Relaxed structures from a DFT study of Ru on Y's site in Y3Al5O12 (Ia-3d)

They can include metastable forms and reference structures, such as a clean host or a free molecule. Learned potentials proposed many of the starting structures, and made any amorphous part.

A periodic cell (Al20O48RuY11, charge -1, atomic moments summing to 2 μB), relaxed in r2SCAN:
80
Lattice="6.0052 6.0052 -6.0052 6.0052 6.0052 6.0052 6.0052 -6.0052 -6.0052" pbc="T T T"
O 11.654 0.672 -10.248
Al 10.576 0.006 -9.031
Al 14.999 2.996 -9.001
O 13.239 2.506 -8.604
O 9.403 1.201 -8.417
Al 11.997 3.022 -7.494
O 8.419 3.34 -7.233
O 7.796 -0.375 -6.62
O 6.615 -4.21 -6.403
O 11.394 1.793 -6.377
O 12.606 4.225 -6.353
Al 9.012 -1.515 -6.02
Y 9.009 1.494 -6.007
Al 9.01 4.494 -6.026
Y 15.022 4.509 -6.003
Al 6.026 5.998 -5.994
O 6.598 1.776 -5.671
O 7.778 5.617 -5.557
O 10.241 -0.383 -5.446
O 13.802 6.369 -5.391
O 8.403 -2.632 -4.797
O 14.422 2.66 -4.784
O 9.625 3.375 -4.801
Y 6.026 -3.037 -4.498
Al 6.005 2.982 -4.516
Y 12.006 3.007 -4.499
O 6.384 -0.594 -4.219
O 12.356 0.617 -4.204
O 11.616 5.408 -4.212
O 8.677 1.185 -3.631
O 15.412 4.799 -3.599
O 9.292 7.182 -3.618
O 4.78 2.386 -3.383
O 7.237 3.445 -3.393
O 13.225 8.394 -3.379
Y 4.504 -0.001 -3.008
Al 7.519 0.002 -3.008
Y 10.511 -0.002 -3.005
Al 3.015 3.005 -3.001
Al 8.988 3.016 -3.012
Al 10.449 5.985 -2.999
Y 13.513 6.002 -3.007
Ru 7.516 6.161 -2.859
O 4.786 -2.397 -2.636
O 10.789 2.417 -2.634
O 13.226 3.618 -2.638
O 8.66 -1.202 -2.388
O 2.624 1.214 -2.41
O 9.355 4.777 -2.339
O 6.386 0.593 -1.791
O 5.731 5.394 -1.832
O 11.62 6.597 -1.805
Y 6.043 3.026 -1.537
Al 12.006 3.017 -1.503
Y 12.012 9.006 -1.51
O 8.402 2.61 -1.208
O 3.611 3.364 -1.225
O 9.627 8.638 -1.213
O 4.231 -0.38 -0.62
O 10.23 0.369 -0.594
O 7.782 6.415 -0.485
O 11.415 4.217 -0.358
Al 5.996 0.004 0.001
Y 2.968 1.465 0.019
Al 9.015 1.5 0.011
Y 8.988 4.522 -0.034
Al 6.024 6.013 -0.01
Al 12.005 5.997 -0.008
Al 9.027 7.522 0.02
O 5.4 1.779 0.359
O 6.61 4.213 0.371
O 11.396 10.213 0.371
O 10.234 6.376 0.607
O 9.602 2.648 1.212
Al 6.004 2.987 1.487
O 8.632 4.791 2.407
O 4.778 3.567 2.62
Al 9.016 2.998 2.993
Al 7.496 6.002 3.002
O 6.341 5.377 4.187

A periodic cell (Al20O48RuY11, charge -1, atomic moments summing to 3.9 μB), relaxed in r2SCAN:
80
Lattice="6.0052 6.0052 -6.0052 6.0052 6.0052 6.0052 6.0052 -6.0052 -6.0052" pbc="T T T"
O 11.615 0.622 -10.256
Al 10.546 -0.001 -9.011
O 13.238 2.469 -8.613
O 9.388 1.212 -8.419
Al 12.007 3.013 -7.496
O 8.411 3.353 -7.231
O 7.798 -0.373 -6.617
O 6.616 -4.22 -6.388
O 11.396 1.794 -6.372
O 12.612 4.224 -6.36
Al 9.014 -1.507 -6.013
Y 9.015 1.494 -6.012
Al 9.016 4.49 -6.02
Y 15.018 4.51 -6.003
Al 6.018 5.996 -6
O 6.605 1.779 -5.657
O 7.786 5.61 -5.485
O 10.227 -0.375 -5.402
O 13.804 6.378 -5.398
O 8.398 -2.621 -4.791
O 14.414 2.65 -4.785
O 9.624 3.367 -4.799
Y 6.029 -3.046 -4.488
Al 6 2.99 -4.52
Y 12.007 3.007 -4.501
O 6.379 -0.596 -4.222
O 12.372 0.613 -4.211
O 11.634 5.411 -4.218
O 8.65 1.202 -3.622
O 15.393 4.792 -3.599
O 9.408 7.251 -3.629
O 4.785 2.398 -3.38
O 7.23 3.524 -3.4
O 13.223 8.399 -3.377
Y 4.506 -0.001 -3.004
Al 7.51 -0.001 -3.006
Y 10.51 0 -3.005
Al 3.007 3.003 -2.996
Al 8.998 3.01 -3.014
Ru 7.507 6.012 -2.999
Al 10.476 6.004 -3.006
Y 13.514 6.005 -3.006
Al 9.002 9.001 -2.999
O 4.788 -2.401 -2.632
O 10.795 2.398 -2.633
O 13.222 3.612 -2.633
O 8.649 -1.206 -2.392
O 2.631 1.215 -2.411
O 9.405 4.76 -2.382
O 6.38 0.594 -1.79
O 5.608 5.381 -1.759
O 11.633 6.595 -1.793
Y 6.028 3.044 -1.522
Al 12.007 3.005 -1.5
Y 12.007 9.004 -1.51
O 8.4 2.622 -1.22
O 3.598 3.357 -1.213
O 9.625 8.643 -1.211
O 4.225 -0.374 -0.607
O 10.226 0.373 -0.607
O 7.784 6.401 -0.535
O 11.416 4.211 -0.358
Al 6.004 0.009 -0.001
Y 2.983 1.484 0.039
Al 9.014 1.506 0.001
Y 8.987 4.52 -0.046
Al 6.014 6.011 -0.009
Al 12.008 5.994 -0.005
Al 9.014 7.519 0.008
O 5.413 1.792 0.353
O 6.619 4.219 0.379
O 11.397 10.215 0.362
O 10.227 6.377 0.6
O 9.605 2.647 1.207
Al 6.003 2.997 1.493
O 8.637 4.788 2.405
O 4.79 3.608 2.626
Al 9.014 3 2.99
Al 7.505 6.004 3
O 6.366 5.389 4.204

A periodic cell (Al20O48RuY11, charge +1), relaxed in r2SCAN:
80
Lattice="6.0052 6.0052 -6.0052 6.0052 6.0052 6.0052 6.0052 -6.0052 -6.0052" pbc="T T T"
O 11.779 0.61 -10.169
Al 10.569 0.007 -9.016
Al 14.967 3.01 -8.993
O 13.234 2.438 -8.63
O 9.421 1.206 -8.399
Al 12.008 2.996 -7.502
O 8.408 3.378 -7.203
O 7.786 -0.359 -6.607
O 6.629 -4.228 -6.369
O 11.416 1.767 -6.385
O 12.59 4.22 -6.361
Al 9.012 -1.495 -6.014
Y 9.021 1.499 -6.018
Al 9.021 4.478 -5.965
Y 14.998 4.51 -6.013
Al 11.985 5.998 -5.987
O 6.604 1.805 -5.632
O 10.258 -0.373 -5.46
O 13.781 6.378 -5.395
O 7.753 5.562 -5.258
O 8.422 -2.63 -4.792
O 14.433 2.645 -4.795
O 9.641 3.357 -4.768
Y 6.031 -2.991 -4.486
Al 5.992 3.044 -4.533
Y 12.03 2.995 -4.502
O 6.381 -0.601 -4.217
O 12.379 0.605 -4.207
O 11.608 5.405 -4.197
O 9.18 7.064 -3.66
O 8.62 1.239 -3.595
O 15.419 4.811 -3.606
O 4.839 2.418 -3.365
O 7.258 3.746 -3.442
O 13.236 8.407 -3.363
Ru 7.508 5.817 -3.181
Al 3.017 -2.997 -2.997
Y 4.505 -0.006 -3.01
Al 7.496 0.008 -2.992
Y 10.51 0.014 -2.994
Al 3.03 3.021 -3.012
Al 9.033 3.004 -2.999
Al 10.455 5.998 -2.995
Y 13.514 6.008 -3
O 4.791 -2.389 -2.627
O 10.797 2.426 -2.614
O 13.245 3.612 -2.634
O 8.648 -1.192 -2.394
O 2.649 1.232 -2.404
O 9.247 4.838 -2.396
O 5.83 5.342 -1.941
O 6.36 0.6 -1.772
O 11.602 6.616 -1.797
Y 6.031 2.974 -1.486
Al 12.033 3.01 -1.492
Y 12.004 9 -1.505
O 8.388 2.635 -1.23
O 3.636 3.39 -1.222
O 9.608 8.633 -1.24
O 4.169 -0.358 -0.584
O 10.226 0.393 -0.574
O 7.785 6.382 -0.598
O 11.396 4.225 -0.384
Al 11.987 0.009 0.003
Y 2.977 1.517 -0.022
Al 8.987 1.512 0.007
Y 8.983 4.517 0.007
Al 6.053 6.019 -0.007
Al 11.998 6.013 0.003
Al 9.008 7.511 -0.02
O 5.374 1.782 0.39
O 6.598 4.216 0.367
O 11.379 10.247 0.352
O 10.218 6.38 0.609
O 9.624 2.622 1.221
Al 6.007 2.997 1.507
O 8.634 4.791 2.398
O 4.762 3.554 2.629
Al 7.519 6.017 3.006
O 6.395 5.42 4.24

A periodic cell (Al20O48RuY11, charge +1, atomic moments summing to 1.9 μB), relaxed in r2SCAN:
80
Lattice="6.0052 6.0052 -6.0052 6.0052 6.0052 6.0052 6.0052 -6.0052 -6.0052" pbc="T T T"
O 11.822 0.494 -10.178
Al 9.026 -2.982 -9.004
Al 10.585 -0.009 -8.978
Al 14.951 3.01 -8.981
O 13.203 2.55 -8.632
O 9.434 1.205 -8.406
Al 11.992 3.03 -7.489
O 8.412 3.36 -7.224
O 7.789 -0.363 -6.62
O 6.618 -4.235 -6.355
O 11.413 1.788 -6.375
O 12.59 4.238 -6.34
Al 9.015 -1.491 -6.014
Y 9.023 1.491 -6.023
Al 9.067 4.455 -6.018
Y 14.996 4.517 -6.012
Al 11.995 6.013 -5.987
O 6.603 1.786 -5.65
O 10.256 -0.367 -5.453
O 13.786 6.392 -5.397
O 7.812 5.541 -5.333
O 8.418 -2.622 -4.802
O 14.434 2.668 -4.773
O 9.633 3.346 -4.782
Al 5.95 2.993 -4.554
Y 6.04 -2.967 -4.472
Y 12.029 2.997 -4.494
O 6.387 -0.61 -4.217
O 12.362 0.624 -4.19
O 11.597 5.426 -4.199
O 8.623 1.225 -3.603
O 15.43 4.811 -3.586
O 9.155 7.138 -3.601
O 7.202 3.677 -3.466
O 4.815 2.406 -3.357
O 13.231 8.395 -3.367
Ru 7.511 5.694 -3.319
Al 3.014 -3.004 -3.005
Y 4.507 0 -3.005
Al 7.501 -0.002 -2.988
Y 10.51 -0.004 -3.011
Al 9.032 2.966 -3.012
Al 10.438 6.035 -3.012
Y 13.515 6.007 -3.004
O 4.768 -2.371 -2.619
O 10.791 2.428 -2.611
O 13.239 3.613 -2.619
O 9.204 4.834 -2.509
O 8.662 -1.183 -2.379
O 2.639 1.229 -2.391
O 5.852 5.403 -1.865
O 6.371 0.614 -1.775
O 11.587 6.609 -1.799
Y 6.023 2.994 -1.482
Al 12.024 3.006 -1.484
Y 11.998 8.992 -1.513
O 8.397 2.654 -1.235
O 3.641 3.392 -1.219
O 9.608 8.64 -1.216
O 4.194 -0.352 -0.599
O 10.23 0.395 -0.574
O 7.818 6.382 -0.465
O 11.383 4.23 -0.387
Al 11.988 -0.007 -0.037
Y 2.986 1.523 -0.013
Al 8.996 1.522 0.002
Y 8.976 4.535 0.033
Al 6.069 6.033 0.001
Al 12.002 6.005 -0.003
Al 9.027 7.525 0.023
O 11.387 10.233 0.341
O 5.367 1.786 0.388
O 6.599 4.207 0.381
O 10.246 6.389 0.629
O 9.638 2.618 1.226
Al 6 2.995 1.51
O 8.629 4.793 2.392
O 4.759 3.554 2.634
Al 7.514 6.021 2.998
O 6.392 5.408 4.226

A periodic cell (Al20O48RuY11, charge +3), relaxed in r2SCAN:
80
Lattice="6.0052 6.0052 -6.0052 6.0052 6.0052 6.0052 6.0052 -6.0052 -6.0052" pbc="T T T"
O 11.852 0.467 -10.105
Al 10.524 -0.015 -8.988
Al 9.031 2.997 -8.993
O 13.193 2.181 -8.641
O 9.417 1.208 -8.395
Al 11.99 2.94 -7.493
O 8.421 3.391 -7.197
O 7.773 -0.366 -6.603
O 11.408 1.749 -6.353
O 12.597 4.192 -6.397
O 6.604 -4.231 -6.349
Al 8.992 -1.497 -5.996
Al 12.002 0.003 -5.981
Y 8.991 1.501 -6.001
Y 14.996 4.51 -6.01
Al 11.991 5.991 -6.004
Al 9.027 4.493 -5.948
O 6.594 1.814 -5.618
O 10.233 -0.378 -5.427
O 13.778 6.373 -5.411
O 7.821 5.645 -5.198
O 8.411 -2.661 -4.773
O 14.426 2.614 -4.821
O 9.615 3.355 -4.757
Y 6.024 -2.934 -4.527
Y 12.029 2.999 -4.505
Al 5.988 3.066 -4.521
O 6.362 -0.613 -4.237
O 12.42 0.583 -4.238
O 11.604 5.395 -4.213
O 8.599 1.238 -3.589
O 15.416 4.797 -3.618
O 9.174 7.115 -3.467
O 4.833 2.416 -3.364
O 7.197 3.83 -3.383
O 13.249 8.41 -3.372
Al 9.012 -2.97 -2.996
Y 4.507 0.004 -3.004
Al 7.478 0.004 -3.005
Y 10.51 0.008 -2.999
Al 9.003 2.987 -3.014
Ru 7.508 6.024 -2.995
Al 10.497 5.993 -2.993
Y 13.512 6.009 -3.007
O 4.835 -2.41 -2.647
O 10.781 2.429 -2.628
O 13.243 3.601 -2.639
O 9.182 4.88 -2.492
O 8.603 -1.226 -2.421
O 2.65 1.232 -2.394
O 5.828 5.483 -1.867
O 6.36 0.614 -1.776
O 11.608 6.619 -1.794
Y 6.026 2.954 -1.484
Al 12.024 2.996 -1.507
Y 12.033 9.014 -1.507
O 9.613 8.666 -1.254
O 8.402 2.653 -1.232
O 3.643 3.419 -1.226
O 7.826 6.384 -0.843
O 4.176 -0.356 -0.597
O 10.242 0.378 -0.574
O 11.365 4.228 -0.415
Y 2.988 1.526 -0.074
Al 9.029 7.523 -0.067
Al 8.997 1.498 -0.009
Al 11.992 6.024 -0.009
Y 8.99 4.482 0.056
O 11.408 10.261 0.344
O 5.358 1.785 0.407
O 6.612 4.237 0.353
O 10.179 6.365 0.588
O 9.659 2.592 1.219
Al 6.022 3.008 1.504
O 8.66 4.776 2.388
O 4.78 3.576 2.625
Al 7.539 6.005 2.997
Al 9.026 9.016 2.981
O 6.419 5.424 4.233
Al 6.02 5.995 5.982

A periodic cell (Al20O48RuY11, charge +3, atomic moments summing to 1.9 μB), relaxed in r2SCAN:
80
Lattice="6.0052 6.0052 -6.0052 6.0052 6.0052 6.0052 6.0052 -6.0052 -6.0052" pbc="T T T"
O 11.832 0.558 -10.118
Al 10.529 0 -9.011
Al 9.029 2.994 -8.994
O 13.224 2.19 -8.643
O 9.415 1.204 -8.393
Al 11.994 2.942 -7.496
O 8.418 3.385 -7.194
O 7.773 -0.363 -6.607
O 6.611 -4.228 -6.358
O 11.413 1.743 -6.362
O 12.603 4.186 -6.394
Al 8.994 -1.495 -6.005
Y 8.99 1.496 -6.002
Al 9.025 4.49 -5.951
Y 14.997 4.507 -6.016
Al 11.992 5.988 -6.001
O 6.599 1.818 -5.622
O 10.236 -0.377 -5.433
O 13.779 6.365 -5.409
O 7.794 5.635 -5.198
O 8.405 -2.655 -4.783
O 14.425 2.617 -4.824
O 9.606 3.359 -4.749
Y 6.019 -2.939 -4.537
Y 12.033 2.997 -4.504
Al 5.99 3.062 -4.519
O 6.358 -0.606 -4.235
O 12.422 0.581 -4.239
O 11.604 5.387 -4.212
O 8.604 1.234 -3.589
O 15.421 4.799 -3.624
O 9.187 7.11 -3.564
O 4.838 2.419 -3.359
O 7.22 3.821 -3.373
O 13.247 8.407 -3.367
Al 9.013 -2.981 -3.008
Y 4.506 -0.002 -3.007
Al 7.478 0 -3.006
Y 10.509 -0.003 -3.004
Al 3.024 3.01 -3.023
Al 9.015 2.979 -3.003
Ru 7.507 6.003 -3.002
Al 10.492 6.005 -3.005
Y 13.512 6.003 -3.005
O 4.838 -2.42 -2.651
O 10.786 2.429 -2.631
O 13.248 3.601 -2.644
O 8.602 -1.235 -2.423
O 2.656 1.23 -2.4
O 9.189 4.897 -2.447
O 5.826 5.446 -1.897
O 6.356 0.605 -1.776
O 11.606 6.622 -1.799
Y 6.022 2.938 -1.475
Al 12.027 3 -1.511
Y 12.028 9.014 -1.507
O 9.606 8.65 -1.262
O 8.405 2.653 -1.228
O 3.644 3.408 -1.223
O 7.794 6.371 -0.815
O 4.174 -0.357 -0.588
O 10.237 0.375 -0.576
O 11.372 4.223 -0.409
Y 2.989 1.527 -0.07
Al 9.026 7.518 -0.061
Al 12.008 0.003 -0.026
Al 8.994 1.492 -0.007
Al 6.001 6.001 0.021
Al 11.992 6.021 -0.01
Y 8.997 4.476 0.064
O 6.611 4.227 0.347
O 5.366 1.781 0.402
O 11.413 10.267 0.353
O 10.179 6.36 0.582
O 9.648 2.594 1.217
Al 6.022 3.004 1.504
O 8.66 4.773 2.394
O 4.78 3.573 2.623
Al 7.541 6.005 2.999
O 6.418 5.423 4.234

A periodic cell (Al20O48RuY11, charge -3), relaxed in r2SCAN:
80
Lattice="6.0052 6.0052 -6.0052 6.0052 6.0052 6.0052 6.0052 -6.0052 -6.0052" pbc="T T T"
O 11.529 0.681 -10.321
Al 10.569 0.036 -9.033
O 13.226 2.593 -8.635
O 9.368 1.227 -8.431
Al 12.004 3.019 -7.502
O 8.4 3.343 -7.223
O 7.797 -0.362 -6.63
O 6.625 -4.214 -6.41
O 11.358 1.827 -6.358
O 12.62 4.219 -6.348
Al 9.006 -1.501 -6.015
Al 11.972 0.012 -5.964
Y 9.008 1.494 -6.022
Al 9.015 4.498 -6.024
Y 15.029 4.503 -6.005
Al 6.035 6.005 -5.973
O 6.586 1.768 -5.668
O 7.793 5.63 -5.596
O 10.189 -0.36 -5.353
O 13.827 6.355 -5.384
O 8.389 -2.6 -4.796
O 14.432 2.665 -4.773
O 9.66 3.354 -4.831
Y 6.015 -3.084 -4.482
Al 6.012 2.984 -4.519
Y 12.008 3.017 -4.497
O 6.37 -0.576 -4.225
O 12.357 0.649 -4.188
O 11.651 5.426 -4.231
O 8.662 1.184 -3.653
O 9.49 7.316 -3.687
O 15.403 4.8 -3.592
O 7.315 3.479 -3.487
O 4.806 2.412 -3.373
O 13.196 8.384 -3.355
Y 4.5 0.004 -3.009
Al 7.519 -0.009 -3.012
Y 10.51 -0.016 -2.988
Al 3.028 3.013 -2.98
Al 9.046 2.96 -3.017
Al 10.449 6.028 -3.041
Y 13.511 6.003 -3
Al 8.979 8.973 -3.005
O 4.764 -2.395 -2.624
O 10.83 2.349 -2.644
O 13.221 3.626 -2.642
O 8.665 -1.19 -2.377
O 2.635 1.221 -2.428
O 9.554 4.664 -2.432
Ru 7.506 5.278 -2.277
O 6.389 0.559 -1.797
O 11.619 6.592 -1.799
O 5.457 5.432 -1.662
Al 12.012 3.011 -1.503
Y 6.11 3.113 -1.507
Y 11.997 9.005 -1.501
O 8.46 2.494 -1.253
O 3.566 3.349 -1.201
O 9.617 8.637 -1.199
O 4.246 -0.382 -0.612
O 10.239 0.337 -0.622
O 7.697 6.489 -0.478
O 11.446 4.202 -0.349
Y 8.903 4.511 -0.112
Al 6.018 0.016 -0.011
Al 9.053 1.475 0.022
Al 11.984 5.981 -0.014
Al 9 7.521 0.017
Y 2.993 1.472 0.078
O 5.45 1.79 0.344
O 11.401 10.205 0.369
O 6.553 4.253 0.507
O 10.207 6.374 0.589
O 9.564 2.657 1.21
Al 5.961 2.979 1.526
O 8.622 4.796 2.441
O 4.775 3.622 2.664
Al 8.996 3.012 2.984
Al 7.493 6.012 3.01
O 6.347 5.377 4.191

A periodic cell (Al20O48RuY11, charge -2, atomic moments summing to 1 μB), relaxed in r2SCAN:
80
Lattice="6.0052 6.0052 -6.0052 6.0052 6.0052 6.0052 6.0052 -6.0052 -6.0052" pbc="T T T"
O 11.529 0.678 -10.319
Al 10.554 0.033 -9.044
O 13.229 2.556 -8.624
O 9.369 1.22 -8.426
Al 12.003 3.02 -7.501
O 8.402 3.349 -7.228
O 7.793 -0.366 -6.624
O 6.63 -4.216 -6.404
O 11.374 1.817 -6.358
O 12.617 4.223 -6.354
Al 9 -1.507 -6.013
Al 11.959 0.018 -5.956
Y 9.004 1.499 -6.026
Al 9.015 4.497 -6.024
Y 15.021 4.499 -6.004
Al 6.032 6.005 -5.974
O 6.597 1.779 -5.648
O 7.789 5.618 -5.56
O 10.193 -0.364 -5.373
O 13.823 6.362 -5.39
O 8.384 -2.606 -4.794
O 14.422 2.644 -4.783
O 9.645 3.354 -4.822
Y 6.023 -3.086 -4.476
Al 6.013 2.996 -4.508
Y 12.013 3.022 -4.503
O 6.369 -0.578 -4.22
O 12.361 0.633 -4.199
O 11.65 5.421 -4.225
O 9.489 7.314 -3.683
O 8.657 1.195 -3.638
O 15.399 4.791 -3.593
O 4.809 2.411 -3.365
O 7.298 3.524 -3.427
O 13.201 8.39 -3.361
Y 4.5 -0.005 -3
Al 7.518 -0.009 -3.009
Y 10.509 -0.019 -2.985
Al 3.022 3.006 -2.984
Al 9.059 2.953 -3.023
Al 10.464 6.04 -3.038
Y 13.511 6 -2.999
Al 8.981 8.975 -3.005
O 4.766 -2.396 -2.627
O 10.826 2.368 -2.64
O 13.225 3.619 -2.637
O 8.662 -1.195 -2.379
O 2.638 1.217 -2.425
O 9.505 4.7 -2.434
Ru 7.507 5.34 -2.339
O 6.39 0.582 -1.794
O 11.623 6.594 -1.79
O 5.507 5.435 -1.698
Al 12.018 3.009 -1.496
Y 6.051 3.06 -1.5
Y 12.004 9.005 -1.498
O 8.446 2.554 -1.238
O 3.586 3.35 -1.2
O 9.618 8.631 -1.204
O 4.244 -0.38 -0.61
O 10.23 0.346 -0.631
O 7.714 6.428 -0.523
O 11.426 4.202 -0.349
Y 8.963 4.503 -0.059
Al 6.016 0.011 -0.007
Al 9.043 1.481 0.012
Al 11.99 5.985 -0.006
Al 8.999 7.51 0.004
Y 2.985 1.466 0.081
O 5.45 1.793 0.341
O 6.567 4.239 0.447
O 11.4 10.209 0.376
O 10.204 6.368 0.59
O 9.563 2.659 1.208
Al 5.971 2.988 1.519
O 8.621 4.793 2.418
O 4.783 3.632 2.655
Al 8.996 3.008 2.99
Al 7.496 6.01 3.01
O 6.351 5.38 4.195

A periodic cell (Al20O48RuY11, atomic moments summing to 1 μB), relaxed in r2SCAN:
80
Lattice="6.0052 6.0052 -6.0052 6.0052 6.0052 6.0052 6.0052 -6.0052 -6.0052" pbc="T T T"
O 11.766 0.649 -10.203
Al 10.598 0.006 -9.035
Al 9.024 2.986 -9.017
O 13.226 2.368 -8.561
O 9.42 1.195 -8.427
Al 11.972 3.007 -7.474
O 8.427 3.339 -7.238
O 7.786 -0.382 -6.62
O 6.61 -4.207 -6.402
O 11.384 1.785 -6.357
O 12.607 4.218 -6.364
Al 8.999 -1.52 -6.013
Al 12 0.008 -6
Y 8.997 1.491 -6.004
Al 9.018 4.489 -6.028
Y 15.028 4.515 -5.993
Al 6.051 5.991 -5.996
O 6.587 1.769 -5.675
O 7.803 5.627 -5.548
O 10.231 -0.392 -5.434
O 13.796 6.366 -5.391
O 8.393 -2.641 -4.779
O 14.418 2.647 -4.793
O 9.613 3.373 -4.794
Y 6.023 -3.022 -4.518
Al 5.993 2.977 -4.523
Y 11.997 3.017 -4.497
O 6.373 -0.602 -4.23
O 12.391 0.601 -4.23
O 11.594 5.405 -4.21
O 8.669 1.181 -3.63
O 15.434 4.8 -3.602
O 9.254 7.197 -3.559
O 4.77 2.376 -3.39
O 7.211 3.44 -3.386
O 13.235 8.395 -3.384
Y 4.507 0.001 -3.002
Al 7.507 0.001 -3.017
Y 10.511 -0.004 -3.007
Al 3.015 3.004 -3.003
Al 8.961 3.007 -3.022
Al 10.428 5.981 -3
Y 13.516 6.003 -3.007
Ru 7.524 6.312 -2.689
O 4.808 -2.406 -2.647
O 10.775 2.435 -2.637
O 13.231 3.618 -2.646
O 8.63 -1.225 -2.402
O 2.625 1.213 -2.404
O 9.233 4.827 -2.365
O 6.387 0.6 -1.791
O 5.774 5.449 -1.819
O 11.601 6.584 -1.81
Y 6.039 3.003 -1.539
Al 12.009 3.013 -1.514
Y 12.025 9.012 -1.514
O 8.409 2.611 -1.208
O 3.62 3.377 -1.225
O 9.638 8.66 -1.22
O 4.237 -0.384 -0.626
O 10.243 0.368 -0.578
O 7.794 6.459 -0.637
O 11.389 4.215 -0.379
Al 5.996 0.002 -0.001
Y 2.972 1.468 -0.002
Al 9.013 1.492 0.008
Y 8.99 4.49 -0.015
Al 11.997 5.995 -0.019
Al 9.051 7.543 0.003
O 5.392 1.78 0.373
O 6.625 4.231 0.36
O 11.407 10.219 0.367
O 10.206 6.362 0.594
O 9.627 2.628 1.211
Al 6.018 2.998 1.481
O 8.643 4.78 2.398
O 4.787 3.581 2.61
Al 3.015 3.014 3.009
Al 7.509 5.994 3.003
O 6.352 5.382 4.187

A periodic cell (Al20O48RuY11, atomic moments summing to 2.9 μB), relaxed in r2SCAN:
80
Lattice="6.0052 6.0052 -6.0052 6.0052 6.0052 6.0052 6.0052 -6.0052 -6.0052" pbc="T T T"
O 11.791 0.605 -10.168
Al 10.574 0.002 -9.019
Al 14.982 3.008 -8.991
O 13.228 2.483 -8.606
O 9.417 1.198 -8.417
Al 11.995 3.022 -7.489
O 8.417 3.344 -7.237
O 7.789 -0.376 -6.62
O 6.605 -4.211 -6.384
O 11.401 1.788 -6.374
O 12.605 4.229 -6.353
Al 9.013 -1.509 -6.021
Y 9.012 1.494 -6.012
Al 9.024 4.484 -6.03
Y 15.019 4.511 -6.002
Al 6.043 5.988 -6.01
Al 12 6.007 -6
O 6.6 1.773 -5.666
O 10.248 -0.38 -5.456
O 7.795 5.607 -5.514
O 13.796 6.377 -5.393
O 8.411 -2.63 -4.794
O 14.421 2.657 -4.783
O 9.619 3.37 -4.794
Y 6.037 -3.001 -4.492
Al 5.992 2.979 -4.525
Y 12.006 3.009 -4.5
O 6.384 -0.605 -4.222
O 12.368 0.617 -4.204
O 11.603 5.409 -4.204
O 8.662 1.192 -3.627
O 15.423 4.804 -3.601
O 9.217 7.149 -3.599
O 4.783 2.385 -3.38
O 7.221 3.491 -3.401
O 13.232 8.398 -3.381
Al 3.016 -3.01 -3.009
Y 4.506 0 -3.002
Al 7.512 0.001 -3.006
Y 10.511 -0.002 -3.006
Al 3.016 3.008 -3.003
Al 8.973 2.999 -3.023
Ru 7.504 6.047 -2.96
Al 10.443 5.998 -3.003
Y 13.513 6.006 -3.005
O 4.787 -2.39 -2.633
O 10.772 2.442 -2.628
O 13.23 3.616 -2.634
O 8.655 -1.199 -2.387
O 2.627 1.215 -2.398
O 9.23 4.846 -2.399
O 5.799 5.418 -1.865
O 6.386 0.606 -1.787
O 11.603 6.599 -1.808
Y 6.041 2.992 -1.525
Al 12.007 3.015 -1.501
Y 12.01 9.003 -1.512
O 8.411 2.626 -1.211
O 3.63 3.381 -1.23
O 9.621 8.639 -1.218
O 4.228 -0.376 -0.617
O 10.248 0.376 -0.564
O 7.796 6.409 -0.523
O 11.388 4.227 -0.38
Y 2.97 1.482 -0.007
Al 9.014 1.504 0.011
Y 8.98 4.516 -0.001
Al 6.039 6.025 0.004
Al 12 6.001 -0.01
Al 9.028 7.526 0.017
O 5.382 1.775 0.377
O 6.602 4.216 0.365
O 11.403 10.22 0.367
O 10.229 6.376 0.61
O 9.635 2.623 1.223
Al 6.003 2.992 1.491
O 8.632 4.788 2.394
O 4.767 3.557 2.62
Al 7.505 6.004 3.002
O 6.356 5.384 4.194

A periodic cell (Al20O48RuY11, charge +2, atomic moments summing to 0.9 μB), relaxed in r2SCAN:
80
Lattice="6.0052 6.0052 -6.0052 6.0052 6.0052 6.0052 6.0052 -6.0052 -6.0052" pbc="T T T"
O 11.809 0.578 -10.112
Al 10.535 -0.004 -9.002
Al 9.03 2.997 -8.994
O 13.239 2.204 -8.63
O 9.408 1.206 -8.395
Al 12.01 2.937 -7.5
O 8.418 3.39 -7.195
O 7.775 -0.361 -6.605
O 6.61 -4.226 -6.362
O 11.401 1.753 -6.362
O 12.604 4.19 -6.395
Al 8.992 -1.498 -6.004
Al 12.006 -0.002 -6.008
Y 8.994 1.505 -6
Y 15.003 4.504 -6.009
Al 11.992 5.991 -6.003
Al 9.007 4.5 -5.944
O 6.596 1.815 -5.619
O 10.232 -0.378 -5.43
O 13.781 6.368 -5.408
O 7.782 5.635 -5.224
O 8.403 -2.646 -4.779
O 14.422 2.615 -4.819
O 9.616 3.364 -4.757
Y 6.023 -2.965 -4.52
Y 12.023 3 -4.508
Al 6.007 3.068 -4.51
O 6.362 -0.604 -4.232
O 12.412 0.582 -4.24
O 11.613 5.392 -4.21
O 8.612 1.235 -3.589
O 15.413 4.799 -3.618
O 9.217 7.119 -3.578
O 4.833 2.419 -3.368
O 7.231 3.792 -3.379
O 13.246 8.409 -3.367
Y 4.507 0.002 -3.003
Al 7.487 0.001 -3.005
Y 10.509 0.004 -3.004
Al 3.023 3.008 -3.019
Al 9.003 3.008 -3.005
Ru 7.507 6.027 -2.989
Al 10.486 6.003 -3.003
Y 13.514 6.007 -3.005
O 4.836 -2.42 -2.641
O 10.784 2.432 -2.628
O 13.244 3.602 -2.643
O 8.614 -1.232 -2.421
O 2.648 1.227 -2.4
O 9.217 4.893 -2.417
O 5.792 5.422 -1.88
O 6.363 0.605 -1.778
O 11.614 6.62 -1.799
Y 6.024 2.971 -1.49
Al 12.026 3.001 -1.507
Y 12.026 9.013 -1.501
O 9.618 8.654 -1.251
O 8.402 2.645 -1.226
O 3.632 3.403 -1.221
O 7.781 6.387 -0.805
O 4.177 -0.362 -0.587
O 10.237 0.378 -0.57
O 11.38 4.223 -0.402
Al 9.009 7.516 -0.067
Al 0.008 -0.001 -0.001
Y 2.987 1.516 -0.037
Al 8.994 1.498 -0.003
Y 8.991 4.488 0.033
Al 11.991 6.022 -0.007
O 5.375 1.784 0.398
O 6.616 4.23 0.358
O 11.405 10.258 0.355
O 10.178 6.368 0.581
O 9.642 2.604 1.218
Al 6.024 3.004 1.503
O 8.656 4.778 2.398
O 4.783 3.575 2.624
Al 3.008 3.006 3.001
Al 7.53 6.005 3
O 6.404 5.423 4.233
